Relaxed structures: Au7Cu2

One point defect at a time was put into Au7Cu2: Cu vacancy; Au vacancy (11-fold site); B interstitial. The perfect cell has 27 atoms. Its lattice was held, and the atoms relaxed.

A neutral Cu vacancy in Au7Cu2 (P-62m), 27-atom cell, relaxed in r2SCAN:
{"group": "P-6", "cell": {"a": 7.751, "c": 8.526}, "sites": [["Au", "1b", 0, 0, 0.5], ["Au", "2g", 0, 0, 0.1644], ["Au", "3j", 0.3315, 0.3113, 0], ["Au", "3k", 0.0043, 0.3706, 0.5], ["Au", "6l", 0.0085, 0.3718, 0.1661], ["Au", "6l", 0.3188, 0.3142, 0.3317], ["Cu", "1c", "1/3", "2/3", 0], ["Cu", "2h", "1/3", "2/3", 0.3341], ["Cu", "2i", "2/3", "1/3", 0.3437]]}

A neutral Cu vacancy in Au7Cu2 (P-62m), 27-atom cell, relaxed in PBEsol:
{"group": "P-6", "cell": {"a": 7.678, "c": 8.441}, "sites": [["Au", "1b", 0, 0, 0.5], ["Au", "2g", 0, 0, 0.1645], ["Au", "3j", 0.3305, 0.3114, 0], ["Au", "3k", 0.0035, 0.3693, 0.5], ["Au", "6l", 0.0072, 0.3703, 0.1662], ["Au", "6l", 0.318, 0.3141, 0.3319], ["Cu", "1c", "1/3", "2/3", 0], ["Cu", "2h", "1/3", "2/3", 0.3338], ["Cu", "2i", "2/3", "1/3", 0.3419]]}

A neutral Au vacancy (11-fold site) in Au7Cu2 (P-62m), 27-atom cell, relaxed in r2SCAN:
{"group": "P-62m", "cell": {"a": 7.751, "c": 8.526}, "sites": [["Au", "2e", 0, 0, 0.3266], ["Au", "3f", 0, 0.3623, 0], ["Au", "3g", 0, 0.685, 0.5], ["Au", "6i", 0, 0.3699, 0.3318], ["Au", "6i", 0, 0.6921, 0.1617], ["Cu", "2d", "1/3", "2/3", 0.5], ["Cu", "4h", "1/3", "2/3", 0.161]]}

A neutral Au vacancy (11-fold site) in Au7Cu2 (P-62m), 27-atom cell, relaxed in PBEsol:
{"group": "P-62m", "cell": {"a": 7.678, "c": 8.441}, "sites": [["Au", "2e", 0, 0, 0.3268], ["Au", "3f", 0, 0.3614, 0], ["Au", "3g", 0, 0.6861, 0.5], ["Au", "6i", 0, 0.3694, 0.332], ["Au", "6i", 0, 0.6923, 0.1619], ["Cu", "2d", "1/3", "2/3", 0.5], ["Cu", "4h", "1/3", "2/3", 0.1625]]}

A neutral B interstitial in Au7Cu2 (P-62m), 27-atom cell, relaxed in r2SCAN:
28
Lattice="7.7512 0 0 -3.8756 6.7127 0 0 0 8.5257" pbc="T T T"
Cu 3.842 2.23 0.041
Au 5.055 4.557 0.049
Au 5.3 0.061 0.127
Au 1.202 2.059 0.058
Cu -0.062 4.38 0.206
Au 6.298 2.426 1.484
Au 2.448 4.184 1.488
Au -1.05 6.679 1.491
Au 3.877 6.663 1.488
Au 1.203 2.096 2.893
Cu 3.856 2.188 2.892
Cu -0.012 4.433 2.892
Au 5.102 4.543 2.893
Au 1.411 6.671 2.893
Au 6.298 2.426 4.301
Au 2.449 4.184 4.297
Au -1.05 6.679 4.295
Au 3.877 6.663 4.298
Cu -0.062 4.381 5.578
Au 5.3 0.062 5.658
Au 1.202 2.059 5.727
Cu 3.842 2.231 5.745
Au 5.056 4.557 5.736
Au 2.773 0.018 7.155
Au 6.285 2.464 7.156
Au 2.459 4.151 7.155
B 0.667 5.438 7.155
Au 3.82 6.687 7.156

A neutral B interstitial in Au7Cu2 (P-62m), 27-atom cell, relaxed in PBEsol:
28
Lattice="7.678 0 0 -3.839 6.6494 0 0 0 8.4414" pbc="T T T"
Au 5.015 4.52 0.048
Au 5.25 0.046 0.12
Au 1.185 2.044 0.054
Cu 3.811 2.204 0.052
Cu -0.058 4.344 0.246
Au 6.233 2.391 1.471
Au 2.432 4.157 1.471
Au -1.047 6.627 1.474
Au 3.84 6.606 1.47
Au 1.187 2.08 2.864
Cu 3.816 2.172 2.866
Cu -0.016 4.396 2.865
Au 5.051 4.507 2.863
Au 1.399 6.606 2.863
Au 6.233 2.391 4.257
Au 2.432 4.157 4.258
Au -1.047 6.627 4.255
Au 3.84 6.606 4.256
Cu -0.059 4.343 5.483
Au 5.25 0.044 5.607
Au 1.186 2.044 5.673
Cu 3.812 2.203 5.679
Au 5.014 4.519 5.679
Au 2.745 0.012 7.085
Au 6.24 2.441 7.085
Au 2.447 4.113 7.085
B 0.647 5.353 7.085
Au 3.781 6.621 7.084
